Relaxed structures: ScSi2TaO8

One point defect at a time was put into ScSi2TaO8: Ta vacancy; Sc-on-Ta antisite. The perfect cell has 48 atoms. Its lattice was held, and the atoms relaxed.

A neutral Ta vacancy in ScSi2TaO8 (I-4m2), 48-atom cell, spin-polarized, relaxed in PBE (VASP):
{"group": "I-42m", "cell": {"a": 9.262, "c": 11.916}, "sites": [["O", "8i", 0.0923, 0.0923, 0.6515], ["O", "8i", 0.101, 0.101, 0.1799], ["O", "8i", 0.1494, 0.1494, 0.457], ["O", "8i", 0.1602, 0.1602, 0.9648], ["O", "16j", 0.0889, 0.4079, 0.5943], ["O", "16j", 0.1495, 0.3449, 0.7872], ["Sc", "8i", 0.2467, 0.2467, 0.1191], ["Si", "4c", 0, 0.5, 0], ["Si", "4e", 0, 0, 0.2548], ["Si", "8i", 0.2481, 0.2481, 0.3729], ["Ta", "2b", 0, 0, 0.5], ["Ta", "4d", 0, 0.5, 0.25]]}

A neutral Sc-on-Ta antisite in ScSi2TaO8 (I-4m2), 48-atom cell, spin-polarized, relaxed in PBE (VASP):
{"group": "I-42m", "cell": {"a": 9.262, "c": 11.916}, "sites": [["O", "8i", 0.0918, 0.0918, 0.6533], ["O", "8i", 0.0945, 0.0945, 0.1661], ["O", "8i", 0.1505, 0.1505, 0.4591], ["O", "8i", 0.159, 0.159, 0.9636], ["O", "16j", 0.0894, 0.4086, 0.5945], ["O", "16j", 0.1526, 0.3465, 0.7865], ["Sc", "2a", 0, 0, 0], ["Sc", "8i", 0.2473, 0.2473, 0.1225], ["Si", "4c", 0, 0.5, 0], ["Si", "4e", 0, 0, 0.253], ["Si", "8i", 0.2486, 0.2486, 0.3737], ["Ta", "2b", 0, 0, 0.5], ["Ta", "4d", 0, 0.5, 0.25]]}
